Trigonal KNaSn2Br6 from first principles

This crystal was built from KNaPb2Br6 (R3) by replacing Pb by Sn.

Method
We optimised the atoms and lattice with plane-wave r2SCAN in our DFT code, keeping the symmetry. We then ran the hybrid HSE06 (our DFT code) on the result. For comparison we relaxed it with PBEsol (our DFT code).

Computing times, on virtual CPUs of a shared AMD EPYC server
Method | k-points | One run
r2SCAN (our DFT code) | 4×4×4 | 64 s on 1 CPU
PBEsol (our DFT code) | 4×4×4 | 34 s on 1 CPU
LAK (VASP) | 4×4×4 | not given
TASK (VASP) | 4×4×4 | not given
B3PW91 (VASP) | 2×2×2 | not given
HSE06 (our DFT code) | 2×2×2 | 53 s on 1 CPU
HSE06+BSE (VASP) | 4×4×4 | not given
One run is the wall time to compute the 10-atom cell from scratch, at fixed geometry with those k-points, plus any analysis of its bands, orbitals and charges, which differs between methods. The time of a method with +BSE in its name includes its semilocal bands and screening, but not the run whose gap it borrows.

The formation energy's elemental references include the Br2 molecule.

Structure
data_KNaSn2Br6
_symmetry_space_group_name_H-M 'R3'
_symmetry_Int_Tables_number 146
_cell_length_a 7.923
_cell_length_b 7.923
_cell_length_c 20.356
_cell_angle_alpha 90
_cell_angle_beta 90
_cell_angle_gamma 120
loop_
_atom_site_label
_atom_site_fract_x
_atom_site_fract_y
_atom_site_fract_z
Na1 0 0 0.4891
K1 0 0 0.0066
Br1 0.3893 0.0345 0.2193
Br2 0.0417 0.6323 0.0495
Sn1 0 0 0.2998
Sn2 0 0 0.8078

K has 6 Br at 3.21 to 3.36 Å; Na has 6 Br at 3.01 to 3.08 Å; Sn has 6 Br at 2.76 to 3.38 Å.

Properties
Property | r2SCAN | HSE06 | PBEsol
Band gap (eV) | 2.75 | 3.12 | 1.59
Formation energy (eV/atom) | −1.353 | n/a | −1.247
Volume per atom (Å³) | 36.89 | n/a | 34.29
Mean static permittivity | 10.5 | n/a | 40.8
Bulk modulus (GPa) | n/a | n/a | 19
Harmonic-mean electron mass (m_e) | 1.073 | n/a | 0.831

In r2SCAN the gap is nearly direct; the valence edge is mainly Br p and Sn s; the conduction edge is mainly Sn p. Excitons were added by the Bethe-Salpeter equation (HSE06+BSE, in VASP), on r2SCAN bands moved rigidly to the gap of HSE06. The equation's k-mesh and limited bands can put its refractive index 5% off, or 10% near the absorption edge. HSE06's gap is often 1 to 3 eV too narrow in a wide-gap crystal, and about 1 eV in a thin film, which puts the excitons too low by as much, and an index up to 15% too high. In HSE06+BSE, the mean refractive index at 589 nm is 2.53.

Stability
At 0 K, r2SCAN finds no imaginary vibration at the zone centre.